Relaxed structures: HfVMn4

One point defect at a time was put into HfVMn4: V vacancy; Hf-on-V antisite; Hf vacancy. The perfect cell has 24 atoms. Its lattice was held, and the atoms relaxed.

HfVMn4 (F-43m), spin-polarized, relaxed in r2SCAN (doubtful):
{"group": "F-43m", "cell": {"a": 6.91}, "sites": [["Hf", "4a", 0, 0, 0], ["Mn", "16e", 0.1252, 0.1252, 0.6252], ["V", "4c", 0.25, 0.25, 0.25]]}

A neutral V vacancy in HfVMn4 (F-43m), 24-atom cell, spin-polarized, relaxed in r2SCAN (doubtful):
{"group": "P-43m", "cell": {"a": 6.91}, "sites": [["Hf", "4e", 0.2398, 0.2398, 0.7602], ["Mn", "4e", 0.3808, 0.3808, 0.3808], ["Mn", "12i", 0.1357, 0.1357, 0.3893], ["V", "3c", 0, 0.5, 0.5]]}

A neutral V vacancy in HfVMn4 (F-43m), 24-atom cell, spin-polarized, relaxed in PBEsol:
{"group": "P-43m", "cell": {"a": 6.698}, "sites": [["Hf", "4e", 0.2395, 0.2395, 0.7605], ["Mn", "4e", 0.3776, 0.3776, 0.3776], ["Mn", "12i", 0.1288, 0.1288, 0.3777], ["V", "3c", 0, 0.5, 0.5]]}

A neutral Hf-on-V antisite in HfVMn4 (F-43m), 24-atom cell, spin-polarized, relaxed in r2SCAN (doubtful):
{"group": "P-43m", "cell": {"a": 6.91}, "sites": [["Hf", "1a", 0, 0, 0], ["Hf", "4e", 0.2529, 0.2529, 0.7471], ["Mn", "4e", 0.3746, 0.3746, 0.3746], ["Mn", "12i", 0.1248, 0.1248, 0.3758], ["V", "3c", 0, 0.5, 0.5]]}

A neutral Hf-on-V antisite in HfVMn4 (F-43m), 24-atom cell, spin-polarized, relaxed in PBEsol:
{"group": "P-43m", "cell": {"a": 6.698}, "sites": [["Hf", "1a", 0, 0, 0], ["Hf", "4e", 0.2534, 0.2534, 0.7466], ["Mn", "4e", 0.3749, 0.3749, 0.3749], ["Mn", "12i", 0.1275, 0.1275, 0.3788], ["V", "3c", 0, 0.5, 0.5]]}

A neutral Hf vacancy in HfVMn4 (F-43m), 24-atom cell, spin-polarized, relaxed in r2SCAN (doubtful):
{"group": "P-43m", "cell": {"a": 6.91}, "sites": [["Hf", "3c", 0, 0.5, 0.5], ["Mn", "4e", 0.3713, 0.3713, 0.6287], ["Mn", "12i", 0.12, 0.12, 0.6333], ["V", "4e", 0.2474, 0.2474, 0.2474]]}

A neutral Hf vacancy in HfVMn4 (F-43m), 24-atom cell, spin-polarized, relaxed in PBEsol:
{"group": "P-43m", "cell": {"a": 6.698}, "sites": [["Hf", "3c", 0, 0.5, 0.5], ["Mn", "4e", 0.377, 0.377, 0.623], ["Mn", "12i", 0.1206, 0.1206, 0.6329], ["V", "4e", 0.2321, 0.2321, 0.2321]]}
